Relaxed structures: Mg3Pb5S7Se

Biaxial strain was applied to Mg3Pb5S7Se in the (0001) plane. Positive strain is tensile. The atoms and the rest of the lattice relaxed, so that the only stress is the imposed one.

Mg3Pb5S7Se (R3m), relaxed in PBEsol (Quantum ESPRESSO):
{"group": "R3m", "cell": {"a": 3.982, "c": 79.879}, "sites": [["Mg", "3a", 0, 0, 0.1298], ["Mg", "3a", 0, 0, 0.4988], ["Mg", "3a", 0, 0, 0.8679], ["Pb", "3a", 0, 0, 0.0005], ["Pb", "3a", 0, 0, 0.2444], ["Pb", "3a", 0, 0, 0.3785], ["Pb", "3a", 0, 0, 0.6224], ["Pb", "3a", 0, 0, 0.7566], ["S", "3a", 0, 0, 0.0677], ["S", "3a", 0, 0, 0.1837], ["S", "3a", 0, 0, 0.3117], ["S", "3a", 0, 0, 0.4465], ["S", "3a", 0, 0, 0.6897], ["S", "3a", 0, 0, 0.8147], ["S", "3a", 0, 0, 0.9336], ["Se", "3a", 0, 0, 0.5534]]}

Mg3Pb5S7Se (R3m), -0.8% biaxial strain in the (0001) plane, relaxed in r2SCAN (VASP):
{"group": "R3m", "cell": {"a": 3.98, "c": 81.428}, "sites": [["Mg", "3a", 0, 0, 0.1301], ["Mg", "3a", 0, 0, 0.4989], ["Mg", "3a", 0, 0, 0.8676], ["Pb", "3a", 0, 0, 0.0004], ["Pb", "3a", 0, 0, 0.244], ["Pb", "3a", 0, 0, 0.3786], ["Pb", "3a", 0, 0, 0.6222], ["Pb", "3a", 0, 0, 0.7569], ["S", "3a", 0, 0, 0.068], ["S", "3a", 0, 0, 0.1836], ["S", "3a", 0, 0, 0.3116], ["S", "3a", 0, 0, 0.447], ["S", "3a", 0, 0, 0.6898], ["S", "3a", 0, 0, 0.815], ["S", "3a", 0, 0, 0.9333], ["Se", "3a", 0, 0, 0.553]]}

Mg3Pb5S7Se (R3m), -0.8% biaxial strain in the (0001) plane, relaxed in PBEsol (Quantum ESPRESSO):
{"group": "R3m", "cell": {"a": 3.95, "c": 80.466}, "sites": [["Mg", "3a", 0, 0, 0.1299], ["Mg", "3a", 0, 0, 0.4988], ["Mg", "3a", 0, 0, 0.8678], ["Pb", "3a", 0, 0, 0.0005], ["Pb", "3a", 0, 0, 0.2444], ["Pb", "3a", 0, 0, 0.3786], ["Pb", "3a", 0, 0, 0.6224], ["Pb", "3a", 0, 0, 0.7566], ["S", "3a", 0, 0, 0.0678], ["S", "3a", 0, 0, 0.1836], ["S", "3a", 0, 0, 0.3116], ["S", "3a", 0, 0, 0.4466], ["S", "3a", 0, 0, 0.6897], ["S", "3a", 0, 0, 0.8147], ["S", "3a", 0, 0, 0.9335], ["Se", "3a", 0, 0, 0.5533]]}

Mg3Pb5S7Se (R3m), +0.8% biaxial strain in the (0001) plane, relaxed in r2SCAN (VASP):
{"group": "R3m", "cell": {"a": 4.044, "c": 80.36}, "sites": [["Mg", "3a", 0, 0, 0.1322], ["Mg", "3a", 0, 0, 0.5012], ["Mg", "3a", 0, 0, 0.87], ["Pb", "3a", 0, 0, 0.2433], ["Pb", "3a", 0, 0, 0.3777], ["Pb", "3a", 0, 0, 0.6214], ["Pb", "3a", 0, 0, 0.7558], ["Pb", "3a", 0, 0, 0.9996], ["S", "3a", 0, 0, 0.0665], ["S", "3a", 0, 0, 0.1851], ["S", "3a", 0, 0, 0.3102], ["S", "3a", 0, 0, 0.5532], ["S", "3a", 0, 0, 0.6884], ["S", "3a", 0, 0, 0.8163], ["S", "3a", 0, 0, 0.9321], ["Se", "3a", 0, 0, 0.4468]]}

Mg3Pb5S7Se (R3m), +0.8% biaxial strain in the (0001) plane, relaxed in PBEsol (Quantum ESPRESSO):
{"group": "R3m", "cell": {"a": 4.014, "c": 79.308}, "sites": [["Mg", "3a", 0, 0, 0.132], ["Mg", "3a", 0, 0, 0.5012], ["Mg", "3a", 0, 0, 0.8702], ["Pb", "3a", 0, 0, 0.2435], ["Pb", "3a", 0, 0, 0.3775], ["Pb", "3a", 0, 0, 0.6215], ["Pb", "3a", 0, 0, 0.7555], ["Pb", "3a", 0, 0, 0.9995], ["S", "3a", 0, 0, 0.0663], ["S", "3a", 0, 0, 0.1853], ["S", "3a", 0, 0, 0.3103], ["S", "3a", 0, 0, 0.5536], ["S", "3a", 0, 0, 0.6883], ["S", "3a", 0, 0, 0.8163], ["S", "3a", 0, 0, 0.9323], ["Se", "3a", 0, 0, 0.4465]]}

Mg3Pb5S7Se (R3m), +1.6% biaxial strain in the (0001) plane, relaxed in r2SCAN (VASP):
{"group": "R3m", "cell": {"a": 4.076, "c": 79.823}, "sites": [["Mg", "3a", 0, 0, 0.1299], ["Mg", "3a", 0, 0, 0.4988], ["Mg", "3a", 0, 0, 0.8679], ["Pb", "3a", 0, 0, 0.0004], ["Pb", "3a", 0, 0, 0.2442], ["Pb", "3a", 0, 0, 0.3785], ["Pb", "3a", 0, 0, 0.6223], ["Pb", "3a", 0, 0, 0.7567], ["S", "3a", 0, 0, 0.0679], ["S", "3a", 0, 0, 0.1837], ["S", "3a", 0, 0, 0.3116], ["S", "3a", 0, 0, 0.4467], ["S", "3a", 0, 0, 0.6897], ["S", "3a", 0, 0, 0.8148], ["S", "3a", 0, 0, 0.9335], ["Se", "3a", 0, 0, 0.5533]]}

Mg3Pb5S7Se (R3m), +1.6% biaxial strain in the (0001) plane, relaxed in PBEsol (Quantum ESPRESSO):
{"group": "R3m", "cell": {"a": 4.045, "c": 78.732}, "sites": [["Mg", "3a", 0, 0, 0.1297], ["Mg", "3a", 0, 0, 0.4989], ["Mg", "3a", 0, 0, 0.8681], ["Pb", "3a", 0, 0, 0.0004], ["Pb", "3a", 0, 0, 0.2446], ["Pb", "3a", 0, 0, 0.3784], ["Pb", "3a", 0, 0, 0.6225], ["Pb", "3a", 0, 0, 0.7564], ["S", "3a", 0, 0, 0.0676], ["S", "3a", 0, 0, 0.1837], ["S", "3a", 0, 0, 0.3117], ["S", "3a", 0, 0, 0.4463], ["S", "3a", 0, 0, 0.6896], ["S", "3a", 0, 0, 0.8147], ["S", "3a", 0, 0, 0.9337], ["Se", "3a", 0, 0, 0.5536]]}

Mg3Pb5S7Se (R3m), +1.6% biaxial strain in the (0001) plane, other dimensions held, relaxed in r2SCAN (VASP):
{"group": "R3m", "cell": {"a": 4.076, "c": 80.891}, "sites": [["Mg", "3a", 0, 0, 0.1298], ["Mg", "3a", 0, 0, 0.4988], ["Mg", "3a", 0, 0, 0.8678], ["Pb", "3a", 0, 0, 0.0004], ["Pb", "3a", 0, 0, 0.2442], ["Pb", "3a", 0, 0, 0.3784], ["Pb", "3a", 0, 0, 0.6223], ["Pb", "3a", 0, 0, 0.7565], ["S", "3a", 0, 0, 0.0679], ["S", "3a", 0, 0, 0.1838], ["S", "3a", 0, 0, 0.3117], ["S", "3a", 0, 0, 0.4467], ["S", "3a", 0, 0, 0.6898], ["S", "3a", 0, 0, 0.8149], ["S", "3a", 0, 0, 0.9336], ["Se", "3a", 0, 0, 0.5534]]}

Mg3Pb5S7Se (R3m), +1.6% biaxial strain in the (0001) plane, other dimensions held, relaxed in PBEsol (Quantum ESPRESSO):
{"group": "R3m", "cell": {"a": 4.045, "c": 79.877}, "sites": [["Mg", "3a", 0, 0, 0.1296], ["Mg", "3a", 0, 0, 0.4988], ["Mg", "3a", 0, 0, 0.868], ["Pb", "3a", 0, 0, 0.0004], ["Pb", "3a", 0, 0, 0.2446], ["Pb", "3a", 0, 0, 0.3784], ["Pb", "3a", 0, 0, 0.6225], ["Pb", "3a", 0, 0, 0.7564], ["S", "3a", 0, 0, 0.0677], ["S", "3a", 0, 0, 0.1838], ["S", "3a", 0, 0, 0.3117], ["S", "3a", 0, 0, 0.4463], ["S", "3a", 0, 0, 0.6897], ["S", "3a", 0, 0, 0.8147], ["S", "3a", 0, 0, 0.9338], ["Se", "3a", 0, 0, 0.5537]]}
